Monoclinic PtPd8As2 from first principles

The starting structure is a calculated one from the Alexandria database (agm006026468).

The geometry is from r2SCAN (our DFT code, 500 eV cutoff) under symmetry constraints. Single-point runs followed with the hybrid HSE06 (our DFT code). Values from PBEsol (our DFT code) and the machine-learned potential MACE-MPA-0 follow a separate relaxation.

Computing times, on virtual CPUs of a shared AMD EPYC server
Method | k-points | One run
r2SCAN (our DFT code) | 8×6×8 | 2 min on 2 CPUs
r2SCAN (VASP) | 8×6×8 | not given
PBEsol (our DFT code) | 8×6×8 | 2.2 min on 1 CPU
MVS (VASP) | 8×6×8 | not given
r2SCAN+SOC (our DFT code) | 8×6×8 | 1.8 min on 6 CPUs
HSE06 (our DFT code) | 8×6×8 | 67 s on 16 CPUs
MACE-MPA-0 | n/a | under 1 s on 1 CPU
One run is the wall time to compute the 11-atom cell from scratch, at fixed geometry with those k-points, plus any analysis of its bands, orbitals and charges, which differs between methods.

HSE06 tends to make a metal's bands too wide and its moments too large, so a GGA is often nearer to measurement. The density of states is a broadened average over interpolated bands, and can be 20% or more from the value at the Fermi level itself.

data_PtPd8As2
_symmetry_space_group_name_H-M 'C2/m'
_symmetry_Int_Tables_number 12
_cell_length_a 14.141
_cell_length_b 4.064
_cell_length_c 6.417
_cell_angle_alpha 90
_cell_angle_beta 114.14
_cell_angle_gamma 90
loop_
_atom_site_label
_atom_site_fract_x
_atom_site_fract_y
_atom_site_fract_z
As1 0.3072 0 0.332
Pd1 0.0983 0 0.4718
Pd2 0.822 0 0.0541
Pd3 0.6642 0 0.2481
Pd4 0.4616 0 0.2511
Pt1 0 0 0

At 0 K, PBEsol finds no imaginary vibration at the zone centre.

Property | Method and value
Formation energy (eV/atom) | r2SCAN gives −0.242, PBEsol gives −0.242, MACE-MPA-0 gives −0.233
Volume per atom (Å³) | r2SCAN gives 15.30, PBEsol gives 14.87, MACE-MPA-0 gives 15.67
Bulk modulus (GPa) | PBEsol gives 183, MACE-MPA-0 gives 146
Density of states within 0.4 eV of E_F (states/eV per atom) | r2SCAN gives 0.64, HSE06 gives 0.46, PBEsol gives 0.69
Shear modulus (GPa) | PBEsol gives 36, MACE-MPA-0 gives 32
Debye temperature from elasticity (K) | PBEsol gives 236, MACE-MPA-0 gives 224
Highest phonon at Γ (cm⁻¹) | PBEsol gives 246, MACE-MPA-0 gives 224

It has no band gap in r2SCAN, and the states at the Fermi level are mainly Pd d and Pt d. It has none in HSE06 either.